Hexagonal YAgO2 from first principles

The starting structure is that of ZnO (P6_3mc), with Zn replaced by equal parts of Ag and Y in one ordered arrangement.

VASP relaxed the cell in PBE, with PBE PAW potentials (O, Y_sv, Ag), a 520 eV cutoff, Gaussian smearing of 0.1 eV. A copy was also relaxed with the machine-learned potential MACE-MPA-0.

Computing times, on virtual CPUs of a shared server
Method | k-points | One run
PBE (VASP) | 11×11×9 | 65 s on 1 CPU
LAK (VASP) | 11×11×9 | 2 min on 2 CPUs
MACE-MPA-0 | n/a | under 1 s on 1 CPU
One run is the wall time to compute the 4-atom cell from scratch, at fixed geometry with those k-points, plus any analysis of its bands, orbitals and charges, which differs between methods.

A machine-learned potential finds that this structure, once disturbed, distorts and gains at least 65 meV per atom. The density of states is a broadened average over interpolated bands, and can be 20% or more from the value at the Fermi level itself. The orbitals' densities at the program's own Fermi level add up to more than the PBE density of states. Two such values in three are over 10% too low, and some by half.

The crystal is hexagonal (P-6m2). Its primitive cell in fractional coordinates:
a, b, c = 4.022, 4.022, 4.659 Å; α, β, γ = 90°, 90°, 120°
O 0 0 0.9402
O 0.6667 0.3333 0.4402
Y 0 0 0.4402
Ag 0.6667 0.3333 0.9402

At 0 K, MACE-MPA-0 finds no imaginary vibration in a supercell of 32 atoms. In PBE another structure, of space group P63/mmc, lies 368 meV/atom lower.

Property | Method and value
Formation energy (eV/atom) | PBE gives −1.950, MACE-MPA-0 gives −2.083
Volume per atom (Å³) | PBE gives 16.32, MACE-MPA-0 gives 16.30
Bulk modulus (GPa) | MACE-MPA-0 gives 107
Density of states at E_F (states/eV per atom) | PBE gives 0.11

It has no band gap in PBE, and the states at the Fermi level are mainly Ag d and O p.